Crystal record: Ag2Ni2AsP (P4mm)

This crystal was built from Rh2Ni2AsP (P4mm) by replacing Rh by Ag.

Method
Our DFT code relaxed the cell in r2SCAN, with our DFT code's soft PAW datasets, plane waves to 500 eV, Gaussian smearing of 0.1 eV. A copy was also relaxed with PBEsol (our DFT code).

Computing times, on virtual CPUs of a shared AMD EPYC server
Method | k-points | One run
r2SCAN (our DFT code) | 12×12×7 | 1.9 min on 1 CPU
PBEsol (our DFT code) | 12×12×7 | 71 s on 1 CPU
r2SCAN (our DFT code, second run) | 12×12×7 | 2.5 min on 1 CPU
MS-PBEl (VASP) | 12×12×7 | not given
HSE06 (our DFT code) | 10×10×6 | 61 s on 8 CPUs
PBEsol+DMFT (w2dynamics) | 12×12×8 | not given
One run is the wall time to compute the 6-atom cell from scratch, at fixed geometry with those k-points, plus any analysis of its bands, orbitals and charges, which differs between methods. DMFT's k-points and times are for primitive cells, which can have fewer atoms, and one run covers its bands and all the iterations of its loop.

The properties listed below are for a state with no moment on Ni. The formation energy's elemental references include orthorhombic P. The plasma energy is the unscreened one, from the bands' slopes on the Fermi surface, which was sampled on a fine grid of its own, and not on the k-mesh. It is not the plasmon's energy, which is shifted by transitions between bands. Among metals that have been measured, Drude fits to optical data mostly come within 10% of such values for simple and noble metals. They are up to about 40% lower for transition metals and their compounds, and lower still for strongly correlated ones. The mean over directions is a root mean square. The product ρλ of resistivity and mean free path follows from the Fermi surface alone, which was sampled on a fine grid of its own, and not on the k-mesh. It assumes one mean free path λ for all electrons, and gives neither ρ nor λ by itself. The smaller it is, the less resistivity a thin film's or wire's surfaces add. As a guide to real films it is rough: among metals that have been measured, fits to resistivity against thickness match it for some, and are larger for most, at times tenfold. The mean over directions is a harmonic one.

Structure
The crystal is tetragonal (P4mm). Its primitive cell in POSCAR format:
Ag2Ni2AsP
1.0
3.8582 0 0
0 3.8582 0
0 0 6.0495
P Ni As Ag
1 2 1 2
Direct
0.5 0.5 0.1979
0.5 0 0.0011
0 0.5 0.0011
0 0 0.7685
0 0 0.3348
0.5 0.5 0.6197

Properties
Property | r2SCAN | PBEsol
Formation energy (eV/atom) | −0.095 | −0.123
Volume per atom (Å³) | 15.01 | 14.51
Drude plasma energy (mean over directions), in eV | 5.33 | 5.33
Resistivity times mean free path, ρλ (mean over directions), in 10⁻¹⁶ Ω m² | 8.91 | 8.68

It has no band gap in r2SCAN. It has none in HSE06 either. Dynamical mean-field theory (PBEsol+DMFT in w2dynamics; U = 8.5 eV and J = 0.93 eV on Ni d; a static U of 2 eV on As p and 2 eV on P p) describes the paramagnet at 600 K. Such results depend on U and J, and some true Mott insulators stay metals. The paramagnet is a Fermi liquid. It has a mass enhancement of 1.2 and no large unscreened d moment.

Stability
At 0 K, PBEsol finds an imaginary vibration in a supercell of 192 atoms, which may only come from too few k-points.